Relaxed structures: Nb5Cr

One point defect at a time was put into Nb5Cr: Cr vacancy; Cr-on-Nb antisite (site 3 of 3); H interstitial. The perfect cell has 24 atoms. Its lattice was held, and the atoms relaxed.

A neutral Cr vacancy in Nb5Cr (Cmmm), 24-atom cell, relaxed in r2SCAN:
{"group": "C2/m", "cell": {"a": 7.999, "b": 13.389, "c": 7.999, "beta": 108.2}, "sites": [["Cr", "2d", 0, 0.5, 0.5], ["Cr", "4i", 0.2442, 0.5, 0.2531], ["Nb", "4g", 0, 0.3315, 0], ["Nb", "4h", 0, 0.1632, 0.5], ["Nb", "4i", 0.1243, 0, 0.3705], ["Nb", "4i", 0.1283, 0.5, 0.8759], ["Nb", "8j", 0.1243, 0.3435, 0.3725], ["Nb", "8j", 0.1258, 0.1491, 0.8789], ["Nb", "8j", 0.2459, 0.3317, 0.7444]]}

A neutral Cr vacancy in Nb5Cr (Cmmm), 24-atom cell, relaxed in PBEsol:
{"group": "C2/m", "cell": {"a": 7.902, "b": 13.365, "c": 7.902, "beta": 108.47}, "sites": [["Cr", "2d", 0, 0.5, 0.5], ["Cr", "4i", 0.2443, 0.5, 0.2543], ["Nb", "4g", 0, 0.3324, 0], ["Nb", "4h", 0, 0.1636, 0.5], ["Nb", "4i", 0.1232, 0, 0.3703], ["Nb", "4i", 0.1288, 0.5, 0.8766], ["Nb", "8j", 0.1243, 0.3425, 0.3727], ["Nb", "8j", 0.1256, 0.1516, 0.8787], ["Nb", "8j", 0.2463, 0.3325, 0.7449]]}

A neutral Cr-on-Nb antisite (site 3 of 3) in Nb5Cr (Cmmm), 24-atom cell, relaxed in r2SCAN:
24
Lattice="2.3452 -6.6946 3.2399 2.3452 6.6946 3.2399 -4.6904 0 6.4799" pbc="T T T"
Nb 0.012 0.007 3.225
Nb 2.348 -4.477 4.855
Nb 0 -2.223 4.86
Cr -2.347 0.006 4.855
Cr 2.347 0.006 4.865
Nb 0 2.222 4.86
Nb 2.351 4.478 4.857
Nb -2.395 2.095 6.448
Nb 2.392 2.089 6.45
Nb -0.047 -4.605 6.51
Nb -2.352 -2.157 6.52
Nb 2.354 -2.08 6.473
Nb -0.012 0.007 6.495
Nb -0.009 4.615 6.487
Cr -2.345 -4.518 8.1
Nb -0.006 -2.216 8.103
Cr -2.345 -0.007 8.1
Cr 2.345 0.023 8.1
Nb -0.003 2.218 8.105
Nb -2.345 4.474 8.1
Nb -2.334 -6.642 9.664
Nb -2.338 -2.157 9.679
Nb -0.011 0.052 9.776
Nb -2.296 2.095 9.752

A neutral Cr-on-Nb antisite (site 3 of 3) in Nb5Cr (Cmmm), 24-atom cell, relaxed in PBEsol:
24
Lattice="2.3092 -6.6826 3.2059 2.3092 6.6826 3.2059 -4.6185 0 6.4118" pbc="T T T"
Nb 0.01 0.007 3.193
Nb 2.313 -4.472 4.798
Nb 0 -2.217 4.809
Cr -2.313 0.01 4.803
Cr 2.313 0.01 4.815
Nb 0 2.214 4.809
Nb 2.319 4.469 4.806
Nb -0.042 -4.578 6.438
Nb -2.314 -2.163 6.445
Nb 2.316 -2.099 6.406
Nb -0.01 0.007 6.424
Nb -2.353 2.11 6.382
Nb 2.351 2.104 6.385
Nb -0.006 4.584 6.417
Cr -2.309 -4.509 8.015
Nb -0.01 -2.214 8.018
Cr -2.309 -0.003 8.015
Cr 2.309 0.019 8.015
Nb -0.004 2.21 8.026
Nb -2.309 4.473 8.015
Nb -2.299 -6.636 9.571
Nb -2.304 -2.163 9.585
Nb -2.266 2.11 9.647
Nb -0.01 0.046 9.665

A neutral H interstitial in Nb5Cr (Cmmm), 24-atom cell, relaxed in r2SCAN:
25
Lattice="2.3452 -6.6946 3.2399 2.3452 6.6946 3.2399 -4.6904 0 6.4799" pbc="T T T"
Nb 2.345 -2.09 3.239
Nb -0.002 -0.013 3.23
Nb -0.035 2.181 4.829
Nb 2.382 4.513 4.833
Nb 2.354 -4.485 4.864
Nb 0.007 -2.205 4.878
Cr -2.351 0.014 4.863
Cr 2.346 -0.01 4.854
H 1.171 3.347 5.757
Nb -0.013 -4.606 6.476
Nb -2.331 -2.089 6.475
Nb 2.343 -2.084 6.466
Nb -4.675 0.009 6.471
Nb 0.003 0.001 6.483
Nb -2.342 2.09 6.475
Nb 2.371 2.053 6.513
Nb -0.03 4.642 6.507
Nb -2.347 -4.482 8.105
Nb -0.002 -2.211 8.102
Cr -2.339 0.001 8.089
Cr 2.346 -0.006 8.108
Nb -0.007 2.208 8.115
Nb -2.355 4.482 8.101
Nb -0.015 0.003 9.724
Nb -2.344 2.084 9.705

A neutral H interstitial in Nb5Cr (Cmmm), 24-atom cell, relaxed in PBEsol:
25
Lattice="2.3092 -6.6826 3.2059 2.3092 6.6826 3.2059 -4.6185 0 6.4118" pbc="T T T"
Nb -0.001 -0.014 3.197
Nb 2.321 -4.48 4.815
Nb 0.006 -2.202 4.821
Cr -2.317 0.015 4.811
Cr 2.309 -0.011 4.805
Nb -0.038 2.173 4.779
Nb 2.35 4.506 4.783
H 1.153 3.34 5.696
Nb -0.014 -4.578 6.405
Nb -2.294 -2.105 6.405
Nb 2.308 -2.101 6.404
Nb -4.601 0.007 6.402
Nb 0.003 0.001 6.414
Nb -2.307 2.109 6.407
Nb 2.341 2.061 6.444
Nb -0.035 4.622 6.439
Nb -2.309 -4.475 8.019
Nb -0.003 -2.204 8.015
Cr -2.302 0.001 8.004
Cr 2.31 -0.007 8.022
Nb -0.007 2.206 8.025
Nb -2.321 4.476 8.018
Nb -2.308 -2.107 9.618
Nb -0.017 0.006 9.621
Nb -2.308 2.1 9.609
